Ru2PtCuAl2 (P-4m2)

Ru2PtCuAl2 was derived from Co2PtCuAl2 (P-4m2; itself made from Al2Cu by substitution) by replacing Co by Ru.

How was it computed?
The geometry is from PBEsol (VASP, 500 eV cutoff) under symmetry constraints. Single-point runs followed with SCAN (VASP). Values from the machine-learned potential MACE-MPA-0 follow a separate relaxation.

Computing times, on virtual CPUs of a shared server
Method | k-points | One run
PBEsol (VASP) | 10×10×8 | 3.6 min on 2 CPUs
SCAN (VASP) | 10×10×8 | 15 min on 4 CPUs
MACE-MPA-0 | n/a | under 1 s on 1 CPU
One run is the wall time to compute the 6-atom cell from scratch, at fixed geometry with those k-points, plus any analysis of its bands, orbitals and charges, which differs between methods.

A machine-learned potential finds that this structure, once disturbed, distorts and gains at least 359 meV per atom. The density of states is a broadened average over interpolated bands, and can be 20% or more from the value at the Fermi level itself. Bulk Ru2PtCuAl2 was computed with parallel spins. At its relaxed geometry under PBEsol, the lower of two antiparallel starts ends within 15 meV per magnetic atom, so the true order is left open.

What does the calculation predict?
Property | Method and value
Formation energy (eV/atom) | PBEsol gives 0.277, MACE-MPA-0 gives 0.174
Spin moment per atom (μB) | PBEsol gives 0.19, SCAN gives 0.34
Volume per atom (Å³) | PBEsol gives 16.08, MACE-MPA-0 gives 16.81
Density of states at E_F (states/eV per atom) | PBEsol gives 1.14, SCAN gives 0.86

It has no band gap in PBEsol, and the states at the Fermi level are mainly Ru d.

What is known of its stability?
At 0 K, MACE-MPA-0 finds it unstable, with imaginary vibration at the zone centre (down to 105i cm⁻¹). In PBEsol it is unstable against its elements.

Where are the atoms?
The crystal is tetragonal (P-4m2). Its primitive cell in POSCAR format:
Ru2PtCuAl2
1.0
4.1602 0 0
0 4.1602 0
0 0 5.5748
Al Ru Cu Pt
2 2 1 1
Direct
0 0.5 0.2602
0.5 0 0.7398
0.5 0 0.2724
0 0.5 0.7276
0 0 0.5
0 0 0